V6WGe (Pm-3)

The starting structure is a calculated one from the Alexandria database (agm003762173).

r2SCAN: meta-GGA DFT, gave the structure
HSE06: hybrid DFT, relaxed for itself
PBEsol: plane-wave DFT, relaxed for itself

Computing times, on virtual CPUs of a shared AMD EPYC server
Method | k-points | One run
r2SCAN | 8×8×8 | 41 s on 1 CPU
PBEsol | 8×8×8 | 32 s on 1 CPU
r2SCAN+SOC | 8×8×8 | 3 min on 8 CPUs
HSE12 | 7×7×7 | 36 s on 6 CPUs
HSE06 | 7×7×7 | 27 s on 6 CPUs
PBEsol+DMFT (w2dynamics) | 10×10×10 | not given
One run is the wall time to compute the 8-atom cell from scratch, at fixed geometry with those k-points, plus any analysis of its bands, orbitals and charges, which differs between methods. DMFT's k-points and times are for primitive cells, which can have fewer atoms, and one run covers its bands and all the iterations of its loop.

The resistivity is only the part that phonons cause in a perfect, ordered crystal, by the Boltzmann equation with harmonic phonons and no thermal expansion. In tests, half of 74 compounds measured 1.1 to 2 times r2SCAN's value, or 1.2 to 2.1 times PBEsol's, in part from their defects. A quarter measured more, carbides often several times as much, and a few about a third less than was computed. Spin-orbit coupling is left out, and can matter with W: in tests with Ta, W, Re, Ir and Pt, leaving it out put the resistivity 4 to 36% low. With a mean free path under about 3 nm a real metal's resistivity begins to saturate. That is left out, and may be why PBEsol puts titanium's and vanadium's about 25% high. Vanadium's is 60% high in r2SCAN, which makes its coupling too strong. HSE06 tends to make a metal's bands too wide and its moments too large, so a GGA is often nearer to measurement.

Method | Formation energy (eV/atom) | Volume per atom (Å³) | Resistivity from phonons at 300 K (mean over directions), in μΩ cm | Bulk modulus (GPa)
r2SCAN | −0.185 | 13.71 | 94.3 | n/a
HSE06 | −0.215 | 13.53 | n/a | 218
PBEsol | −0.191 | 13.43 | 92.6 | 208

It has no band gap in r2SCAN, and the states at the Fermi level are mainly V d. It has none in HSE12 or HSE06 either. Dynamical mean-field theory (PBEsol+DMFT in w2dynamics; U = 4.9 eV and J = 0.64 eV on V d) describes the paramagnet at 600 K. Such results depend on U and J. The paramagnet is a Fermi liquid. It has a mass enhancement of 1.2 and no large unscreened d moment.

At 0 K, r2SCAN finds no imaginary vibration in a supercell of 216 atoms.

The crystal is cubic (Pm-3). Its primitive cell in POSCAR format:
V6WGe
1.0
4.7866 0 0
0 4.7866 0
0 0 4.7866
V Ge W
6 1 1
Direct
0.2469 0 0.5
0.7531 0 0.5
0.5 0.2469 0
0.5 0.7531 0
0 0.5 0.2469
0 0.5 0.7531
0.5 0.5 0.5
0 0 0